Tetragonal Sc6CoNi3Zn2 from first principles

This crystal was derived from Sc3Co2Zn (P4/mmm) by replacing 75% of the Co by Ni in an ordered pattern.

The geometry is from PBEsol (420 eV cutoff) under symmetry constraints. Values from the hybrid HISS, the machine-learned potential PET-OMat-S and r2SCAN follow a separate relaxation.

Computing times, on virtual CPUs of a shared AMD EPYC server
Method | k-points | One run
PBEsol | 7×7×7 | 68 s on 1 CPU
r2SCAN | 7×7×7 | 77 s on 1 CPU
HISS | 7×7×7 | 86 s on 12 CPUs
PET-OMat-S | n/a | under 1 s on 1 CPU
One run is the wall time to compute the 12-atom cell from scratch, at fixed geometry with those k-points, plus any analysis of its bands, orbitals and charges, which differs between methods.

PBEsol: This metal's shear constants change too much with the k-mesh or smearing to give. The properties listed below are for a state with no moment on Co or Ni. HISS tends to make a metal's bands too wide and its moments too large, so a GGA is often nearer to measurement. HISS is a doubly range-separated hybrid on PBE, with exact exchange only at middle range. The density of states is a broadened average over interpolated bands, and can be 20% or more from the value at the Fermi level itself.

The crystal is tetragonal (I4mm). Its primitive cell in extended XYZ format, in Å:
12
Lattice="-3.162 3.162 0 -3.162 -3.162 0 3.162 0 9.5927" pbc="T T T"
Sc -3.162 0 9.573
Sc 0 0 9.573
Sc 0 0 3.053
Sc -3.162 0 3.053
Sc 0 0 6.556
Sc -3.162 0 6.556
Ni -1.581 -1.581 1.539
Ni -1.581 1.581 1.54
Ni -1.581 1.581 8.055
Co -1.581 -1.581 8.039
Zn -1.581 -1.581 4.815
Zn -1.581 1.581 4.799

Property | PBEsol | HISS | PET-OMat-S | r2SCAN
Formation energy (eV/atom) | −0.440 | n/a | −0.436 | −0.424
Volume per atom (Å³) | 15.98 | 16.46 | 16.68 | 16.39
Bulk modulus (GPa) | 106 | n/a | 92 | 104
Density of states within 0.4 eV of E_F (states/eV per atom) | 0.70 | 0.45 | n/a | 0.64

It has no band gap in PBEsol. It has none in HISS either.

At 0 K, PBEsol finds no imaginary vibration at the zone centre.